Relaxed structures: TaNb6Co6

Films of TaNb6Co6 with (10-11) faces were cut to different thicknesses. Each has the bulk's composition, and bare surfaces. Indices refer to the conventional cell of the ordered crystal (R-3m). The in-plane lattice was held at the bulk's, and all atoms relaxed.

The (10-11) surface of TaNb6Co6 (R-3m), 4.2 Å film, spin-polarized, relaxed in PBEsol:
13
Lattice="4.9214 0 0 -2.4607 8.7036 0 0 0 16.7859" pbc="T T F"
Co 2.461 2.603 6.703
Nb 0 3.416 6.756
Nb 0 0.735 7.076
Nb 2.461 4.845 7.846
Co -1.279 7.266 8.055
Co 1.279 7.266 8.055
Ta 2.461 0.695 8.393
Co 1.181 2.828 8.731
Co 3.74 2.828 8.731
Nb 0 5.249 8.94
Nb 0 0.656 9.71
Nb 2.461 6.678 10.03
Co 0 7.491 10.083

The (10-11) surface of TaNb6Co6 (R-3m), 4.2 Å film, spin-polarized, relaxed in r2SCAN (doubtful):
13
Lattice="4.9565 0 0 -2.4783 8.7364 0 0 0 16.7859" pbc="T T F"
Co 2.478 2.456 6.579
Nb 0 3.508 6.757
Nb 0 0.799 7.065
Nb 2.478 4.834 7.762
Co -1.252 7.241 7.977
Co 1.252 7.241 7.977
Ta 2.478 0.698 8.393
Co 1.226 2.891 8.809
Co 3.73 2.891 8.809
Nb 0 5.298 9.024
Nb 0 0.597 9.721
Nb 2.478 6.625 10.029
Co 0 7.677 10.207

The (10-11) surface of TaNb6Co6 (R-3m), 8.4 Å film, relaxed in PBEsol:
26
Lattice="4.9214 0 0 -2.4607 8.7036 0 0 0 20.9908" pbc="T T F"
Co 2.461 2.683 6.745
Nb 0 3.47 6.757
Nb 0 0.871 7.042
Nb 2.461 4.958 7.754
Co -1.285 7.251 8.099
Co 1.285 7.251 8.099
Ta 2.461 0.675 8.247
Co 1.201 2.78 8.806
Co 3.721 2.78 8.806
Nb 0 5.182 9.11
Nb 0 0.622 9.83
Co 0 7.684 10.123
Nb 2.461 6.673 10.296
Nb 2.461 4.117 10.695
Co 0 3.106 10.868
Nb 2.461 1.465 11.161
Nb 0 5.608 11.881
Co -1.201 8.01 12.184
Co 1.201 8.01 12.184
Ta 0 1.412 12.744
Co 1.285 3.539 12.892
Co 3.636 3.539 12.892
Nb 2.461 5.832 13.237
Nb 2.461 1.215 13.949
Nb 0 7.32 14.234
Co 2.461 8.107 14.246

The (10-11) surface of TaNb6Co6 (R-3m), 8.4 Å film, relaxed in r2SCAN:
26
Lattice="4.9565 0 0 -2.4783 8.7364 0 0 0 20.9908" pbc="T T F"
Co 2.478 2.694 6.72
Nb 0 3.454 6.721
Nb 0 0.847 7.014
Nb 2.478 4.965 7.729
Co -1.298 7.28 8.091
Co 1.298 7.28 8.091
Ta 2.478 0.679 8.249
Co 1.205 2.791 8.79
Co 3.751 2.791 8.79
Nb 0 5.212 9.092
Nb 0 0.628 9.824
Co 0 7.714 10.127
Nb 2.478 6.698 10.296
Nb 2.478 4.132 10.695
Co 0 3.117 10.864
Nb 2.478 1.466 11.167
Nb 0 5.618 11.899
Co -1.205 8.04 12.201
Co 1.205 8.04 12.201
Ta 0 1.415 12.742
Co 1.298 3.551 12.899
Co 3.658 3.551 12.899
Nb 2.478 5.866 13.262
Nb 2.478 1.247 13.977
Nb 0 7.377 14.27
Co 2.478 8.137 14.271

The (10-11) surface of TaNb6Co6 (R-3m), 12.6 Å film, relaxed in PBEsol:
39
Lattice="4.9214 0 0 -2.4607 8.7036 0 0 0 25.1957" pbc="T T F"
Co 2.461 2.71 6.732
Nb 0 3.526 6.761
Nb 0 0.909 7.025
Nb 2.461 4.958 7.765
Co -1.286 7.255 8.114
Co 1.286 7.255 8.114
Ta 2.461 0.684 8.215
Co 1.207 2.797 8.807
Co 3.714 2.797 8.807
Nb 0 5.199 9.11
Nb 0 0.594 9.777
Co 0 7.705 10.136
Nb 2.461 6.662 10.327
Nb 2.461 4.13 10.746
Co 0 3.141 10.848
Nb 2.461 1.477 11.085
Nb 0 5.633 11.888
Co -1.201 8.01 12.207
Co 1.201 8.01 12.207
Ta 0 1.391 12.598
Co 1.26 3.476 12.989
Co 3.661 3.476 12.989
Nb 2.461 5.852 13.308
Nb 2.461 1.305 14.11
Co 2.461 8.345 14.347
Nb 0 7.356 14.449
Nb 0 4.823 14.869
Co 2.461 3.78 15.06
Nb 0 2.188 15.418
Nb 2.461 6.286 16.085
Co -1.254 8.688 16.389
Co 1.254 8.688 16.389
Ta 2.461 2.098 16.98
Co -1.175 4.231 17.082
Co 1.175 4.231 17.082
Nb 0 6.528 17.431
Nb 0 1.873 18.171
Nb 2.461 7.96 18.435
Co 2.461 0.072 18.463

The (10-11) surface of TaNb6Co6 (R-3m), 12.6 Å film, relaxed in r2SCAN:
39
Lattice="4.9565 0 0 -2.4783 8.7364 0 0 0 25.1957" pbc="T T F"
Co 2.478 2.722 6.694
Nb 0 3.512 6.714
Nb 0 0.884 6.98
Nb 2.478 4.968 7.723
Co -1.3 7.282 8.095
Co 1.3 7.282 8.095
Ta 2.478 0.686 8.197
Co 1.213 2.807 8.777
Co 3.744 2.807 8.777
Nb 0 5.224 9.08
Nb 0 0.603 9.754
Co 0 7.735 10.124
Nb 2.478 6.69 10.315
Nb 2.478 4.144 10.734
Co 0 3.145 10.834
Nb 2.478 1.479 11.074
Nb 0 5.646 11.885
Co -1.208 8.046 12.206
Co 1.208 8.046 12.206
Ta 0 1.396 12.598
Co 1.27 3.483 12.99
Co 3.686 3.483 12.99
Nb 2.478 5.882 13.311
Nb 2.478 1.313 14.121
Co 2.478 8.384 14.362
Nb 0 7.385 14.462
Nb 0 4.839 14.881
Co 2.478 3.793 15.072
Nb 0 2.189 15.441
Nb 2.478 6.305 16.116
Co -1.266 8.722 16.418
Co 1.266 8.722 16.418
Ta 2.478 2.106 16.998
Co -1.179 4.246 17.101
Co 1.179 4.246 17.101
Nb 0 6.561 17.473
Nb 0 1.908 18.216
Co 2.478 0.071 18.502
Nb 2.478 8.016 18.481
